Relaxed structures: In4GaAs5

One point defect at a time was put into In4GaAs5: As vacancy (site 1 of 5); In vacancy (site 2 of 4). The perfect cell has 30 atoms. Its lattice was held, and the atoms relaxed.

A neutral As vacancy (site 1 of 5) in In4GaAs5 (R3m), 30-atom cell, spin-polarized, relaxed in PBEsol (VASP):
29
Lattice="-6.3741 3.6801 0 6.3741 3.6801 0 -2.1247 -1.2267 -17.3585" pbc="T T T"
As -4.256 2.437 -17.328
As -0.017 2.456 -17.328
In 4.264 2.462 -14.968
In -4.24 2.457 -14.706
In 0.008 2.46 -14.706
As -2.115 1.185 -13.834
As 2.175 1.256 -13.843
As -0.031 4.936 -13.834
Ga -2.123 1.182 -11.344
Ga 2.161 1.248 -11.349
Ga -0.038 4.931 -11.344
As 0.017 0.01 -10.595
As -2.124 3.656 -10.612
As 2.104 3.693 -10.612
In 0.011 0.006 -7.912
In -2.124 3.672 -7.937
In 2.119 3.685 -7.937
As -4.237 2.446 -6.969
As 4.243 2.449 -6.996
As 0 2.467 -6.969
In 0.004 2.444 -4.303
In -4.256 2.461 -4.303
In 4.254 2.456 -4.329
As -2.106 1.21 -3.357
As -0.005 4.931 -3.357
As 2.11 1.218 -3.341
In -1.866 1.047 -0.676
In 1.848 1.067 -0.654
In -0.026 5.221 -0.676

A neutral In vacancy (site 2 of 4) in In4GaAs5 (R3m), 30-atom cell, relaxed in PBEsol (VASP):
29
Lattice="-6.3741 3.6801 0 6.3741 3.6801 0 -2.1247 -1.2267 -17.3585" pbc="T T T"
As -2.119 -1.224 -17.355
In -4.249 2.444 -14.707
In -0.008 2.459 -14.707
In 4.257 2.458 -14.691
As 2.118 1.223 -13.751
As -2.126 1.232 -13.73
As 0.004 4.903 -13.73
Ga -2.123 1.225 -11.233
Ga 2.127 1.228 -11.246
Ga -0.001 4.909 -11.233
As -0.011 -0.006 -10.493
As -2.126 3.697 -10.494
As 2.139 3.67 -10.494
In -0.109 -0.063 -7.794
In 2.236 3.616 -7.791
In -2.124 3.809 -7.791
As -4.249 2.453 -6.974
As 0 2.454 -6.974
As 4.253 2.456 -6.506
In -4.247 2.454 -4.307
In 0.002 2.455 -4.307
As -2.122 0.88 -3.654
As -0.299 5.082 -3.654
As 2.42 1.397 -3.646
In -2.124 1.203 -1.01
In 2.138 1.235 -1.005
In -0.02 4.919 -1.01
As -2.127 3.668 -0.008
As 2.113 3.684 -0.008
